Relaxed structures: Co4HfZrSi4

Biaxial strain was applied to Co4HfZrSi4 in the (100) plane. Positive strain is tensile. Indices refer to the conventional cell of the ordered crystal (C2/m). On the tetragonal axes of the simpler crystal in which Zr and Hf aren't told apart, (100) is of the type {001}. The atoms and the rest of the lattice relaxed, so that the only stress is the imposed one.

Co4HfZrSi4 (C2/m), -0.75% biaxial strain in the (100) plane, relaxed in PBE (VASP):
{"group": "C2/m", "cell": {"a": 10.374, "b": 3.708, "c": 7.413, "beta": 110.93}, "sites": [["Co", "4i", 0.2495, 0.5, 0.1244], ["Co", "4i", 0.2495, 0, 0.3743], ["Hf", "2a", 0, 0, 0], ["Si", "4i", 0.1209, 0.5, 0.8105], ["Si", "4i", 0.1211, 0.5, 0.3105], ["Zr", "2c", 0, 0, 0.5]]}

Co4HfZrSi4 (C2/m), +0.75% biaxial strain in the (100) plane, relaxed in PBE (VASP):
{"group": "C2/m", "cell": {"a": 10.292, "b": 3.764, "c": 7.525, "beta": 111.45}, "sites": [["Co", "4i", 0.2494, 0.5, 0.1243], ["Co", "4i", 0.2494, 0, 0.3742], ["Hf", "2a", 0, 0, 0], ["Si", "4i", 0.122, 0.5, 0.811], ["Si", "4i", 0.1222, 0.5, 0.3111], ["Zr", "2c", 0, 0, 0.5]]}

Co4HfZrSi4 (C2/m), +1.5% biaxial strain in the (100) plane, relaxed in PBE (VASP):
{"group": "C2/m", "cell": {"a": 10.249, "b": 3.792, "c": 7.581, "beta": 111.71}, "sites": [["Co", "4i", 0.2493, 0, 0.3742], ["Co", "4i", 0.2493, 0.5, 0.1242], ["Hf", "2a", 0, 0, 0], ["Si", "4i", 0.1226, 0.5, 0.8113], ["Si", "4i", 0.1228, 0.5, 0.3114], ["Zr", "2c", 0, 0, 0.5]]}

Co4HfZrSi4 (C2/m), +1.5% biaxial strain in the (100) plane, other dimensions held, relaxed in PBE (VASP):
{"group": "C2/m", "cell": {"a": 10.354, "b": 3.792, "c": 7.581, "beta": 111.48}, "sites": [["Co", "4i", 0.2493, 0, 0.3742], ["Co", "4i", 0.2493, 0.5, 0.1242], ["Hf", "2a", 0, 0, 0], ["Si", "4i", 0.1224, 0.5, 0.8112], ["Si", "4i", 0.1225, 0.5, 0.3113], ["Zr", "2c", 0, 0, 0.5]]}
